Relaxed structures: Nb

In pure Nb, a fraction x of the Nb atoms was replaced by Ti. Every composition used one cell of 4 atoms, and the atoms and the lattice relaxed.

Ti3Nb (Fm-3m), spin-polarized, unstable to distortion according to a learned potential, relaxed in PBE (VASP):
{"group": "Fm-3m", "cell": {"a": 6.524}, "sites": [["Nb", "4b", 0, 0, 0.5], ["Ti", "4a", 0, 0, 0], ["Ti", "8c", 0.25, 0.25, 0.25]]}
